Relaxed structures: Ni2Al

Biaxial strain was applied to Ni2Al in the (11-20) plane. Positive strain is tensile. Indices refer to the conventional cell of the ordered crystal (P-3m1). On the cubic axes of the simpler crystal in which Al and Ni aren't told apart, (11-20) is of the type {110}. The atoms and the rest of the lattice relaxed, so that the only stress is the imposed one.

Ni2Al (P-3m1), unstable to distortion according to a learned potential, relaxed in LDA (VASP):
{"group": "P-3m1", "cell": {"a": 3.938, "c": 4.859}, "sites": [["Al", "2d", "1/3", "2/3", 0.1933], ["Ni", "1a", 0, 0, 0], ["Ni", "1b", 0, 0, 0.5], ["Ni", "2d", "1/3", "2/3", 0.6878]]}

Ni2Al (P-3m1), -1% biaxial strain in the (11-20) plane, relaxed in LDA (VASP):
{"group": "C2/m", "cell": {"a": 6.752, "b": 3.967, "c": 4.81, "beta": 90.0}, "sites": [["Al", "4i", 0.1676, 0.5, 0.8072], ["Ni", "2a", 0, 0, 0], ["Ni", "2c", 0, 0, 0.5], ["Ni", "4i", 0.1665, 0.5, 0.3125]]}

Ni2Al (P-3m1), +1% biaxial strain in the (11-20) plane, relaxed in LDA (VASP):
{"group": "C2/m", "cell": {"a": 6.889, "b": 3.91, "c": 4.908, "beta": 90.0}, "sites": [["Al", "4i", 0.1656, 0.5, 0.8061], ["Ni", "2a", 0, 0, 0], ["Ni", "2c", 0, 0, 0.5], ["Ni", "4i", 0.1669, 0.5, 0.3119]]}

Ni2Al (P-3m1), +2% biaxial strain in the (11-20) plane, relaxed in LDA (VASP):
{"group": "C2/m", "cell": {"a": 6.957, "b": 3.88, "c": 4.956, "beta": 90.0}, "sites": [["Al", "4i", 0.1645, 0.5, 0.8053], ["Ni", "2a", 0, 0, 0], ["Ni", "2c", 0, 0, 0.5], ["Ni", "4i", 0.1671, 0.5, 0.3113]]}

Ni2Al (P-3m1), +2% biaxial strain in the (11-20) plane, other dimensions held, relaxed in LDA (VASP):
{"group": "C2/m", "cell": {"a": 6.957, "b": 3.938, "c": 4.956, "beta": 90.0}, "sites": [["Al", "4i", 0.1654, 0.5, 0.8049], ["Ni", "2a", 0, 0, 0], ["Ni", "2c", 0, 0, 0.5], ["Ni", "4i", 0.1669, 0.5, 0.311]]}
